Relaxed structures: ScHf2Fe9

A uniaxial stress strained ScHf2Fe9 along [0001]. Positive strain is tensile. Indices refer to the conventional cell of the ordered crystal (R-3m). The atoms and the rest of the lattice relaxed, so that the only stress is the imposed one.

ScHf2Fe9 (R-3m), -1.5% uniaxial strain along [0001], spin-polarized, relaxed in PBEsol (VASP):
{"group": "R-3m", "cell": {"a": 4.813, "c": 22.999}, "sites": [["Fe", "3b", 0, 0, 0.5], ["Fe", "6c", 0, 0, 0.3336], ["Fe", "18h", 0.0044, 0.5022, 0.9163], ["Hf", "6c", 0, 0, 0.1413], ["Sc", "3a", 0, 0, 0]]}

ScHf2Fe9 (R-3m), -3% uniaxial strain along [0001], spin-polarized, relaxed in PBEsol (VASP):
{"group": "R-3m", "cell": {"a": 4.837, "c": 22.649}, "sites": [["Fe", "3b", 0, 0, 0.5], ["Fe", "6c", 0, 0, 0.3337], ["Fe", "18h", 0.0046, 0.5023, 0.9164], ["Hf", "6c", 0, 0, 0.1413], ["Sc", "3a", 0, 0, 0]]}

ScHf2Fe9 (R-3m), -4.5% uniaxial strain along [0001], spin-polarized, relaxed in PBEsol (VASP):
{"group": "R-3m", "cell": {"a": 4.864, "c": 22.298}, "sites": [["Fe", "3b", 0, 0, 0.5], ["Fe", "6c", 0, 0, 0.3337], ["Fe", "18h", 0.0047, 0.5024, 0.9164], ["Hf", "6c", 0, 0, 0.1414], ["Sc", "3a", 0, 0, 0]]}

ScHf2Fe9 (R-3m), -4.5% uniaxial strain along [0001], other dimensions held, spin-polarized, relaxed in PBEsol (VASP):
{"group": "R-3m", "cell": {"a": 4.792, "c": 22.298}, "sites": [["Fe", "3b", 0, 0, 0.5], ["Fe", "6c", 0, 0, 0.3338], ["Fe", "18h", 0.0048, 0.5024, 0.9165], ["Hf", "6c", 0, 0, 0.1411], ["Sc", "3a", 0, 0, 0]]}
